Crystal record: NiTaF6 (C2/m)

This crystal was modelled from PdTaF6 (P-1) by replacing Pd by Ni.

Method
r2SCAN+rVV10: meta-GGA DFT (VASP), gave the structure
rev-vdW-DF2: plane-wave DFT (VASP), relaxed for itself

Computing times, on virtual CPUs of a shared Intel Xeon server
Method | k-points | One run
r2SCAN+rVV10 (VASP) | 8×8×8 | 6.5 min on 16 CPUs
rev-vdW-DF2 (VASP) | 8×8×8 | 3.9 min on 16 CPUs
One run is the wall time to compute the 8-atom cell from scratch, at fixed geometry with those k-points, plus any analysis of its bands, orbitals and charges, which differs between methods.

The spins were started parallel, and another order may lie lower.

Properties
Property | r2SCAN+rVV10 | rev-vdW-DF2
Band gap (eV) | 0.21 | 0.33
Formation energy (eV/atom) | −2.874 | −2.652
Spin moment per atom (μB) | 0.13 | 0.13
Volume per atom (Å³) | 13.36 | 14.14

The r2SCAN+rVV10 gap is so narrow that the bands may be crossed or inverted. PBEsol+DMFT in the program w2dynamics has no result, as it moved more charge than its fixed density allows.

Structure
Monoclinic, C2/m (No. 12), with a = 8.124 Å, b = 5.626 Å, c = 5.076 Å, β = 112.9°
F 8j (0.431, 0.243, 0.207), 4i (0.264, 0, 0.491)
Ni 2a (0, 0, 0)
Ta 2d (0, 1/2, 1/2)

Ta has 6 F at 1.90 to 1.93 Å; Ni has 6 F at 2.00 to 2.58 Å.